Crystal record: HfCo4Zn2Ge (P4/mmm)

HfCo4Zn2Ge was derived from HfRu4Zn2Ge (P4/mmm) by replacing Ru by Co.

We optimised the atoms and lattice with plane-wave r2SCAN in our DFT code, keeping the symmetry. For comparison we relaxed it with PBEsol (our DFT code) and the machine-learned potential MACE-MPA-0.

Computing times, on virtual CPUs of a shared AMD EPYC server
Method | k-points | One run
r2SCAN (our DFT code) | 9×9×7 | 56 s on 1 CPU
PBEsol (our DFT code) | 9×9×7 | 39 s on 1 CPU
r2SCAN (our DFT code, second run) | 9×9×7 | 35 s on 1 CPU
MACE-MPA-0 | n/a | under 1 s on 1 CPU
One run is the wall time to compute the 8-atom cell from scratch, at fixed geometry with those k-points, plus any analysis of its bands, orbitals and charges, which differs between methods.

The properties listed below are for a state with no moment on Co. The density of states is a broadened average over interpolated bands, and can be 20% or more from the value at the Fermi level itself.

data_HfCo4Zn2Ge
_symmetry_space_group_name_H-M 'P4/mmm'
_symmetry_Int_Tables_number 123
_cell_length_a 4.03
_cell_length_b 4.03
_cell_length_c 6.04
_cell_angle_alpha 90
_cell_angle_beta 90
_cell_angle_gamma 90
loop_
_atom_site_label
_atom_site_fract_x
_atom_site_fract_y
_atom_site_fract_z
Zn1 0 0 0.5
Zn2 0.5 0.5 0
Ge1 0.5 0.5 0.5
Co1 0 0.5 0.2703
Hf1 0 0 0

Property | Method and value
Formation energy (eV/atom) | r2SCAN gives −0.134, PBEsol gives −0.288, MACE-MPA-0 gives −0.247
Volume per atom (Å³) | r2SCAN gives 12.26, PBEsol gives 12.14, MACE-MPA-0 gives 12.73
Bulk modulus (GPa) | r2SCAN gives 193, PBEsol gives 195, MACE-MPA-0 gives 187
Density of states at E_F (states/eV per atom) | r2SCAN gives 0.38, PBEsol gives 0.40
Shear modulus (GPa) | r2SCAN gives 86, PBEsol gives 80, MACE-MPA-0 gives 67
Debye temperature from elasticity (K) | r2SCAN gives 413, PBEsol gives 400, MACE-MPA-0 gives 370

It has no band gap in r2SCAN, and the states at the Fermi level are mainly Co d. VdW-DF2 in the program VASP disagrees on the volume per atom, giving 13.64 Å³.

At 0 K, PBEsol finds no imaginary vibration at the zone centre.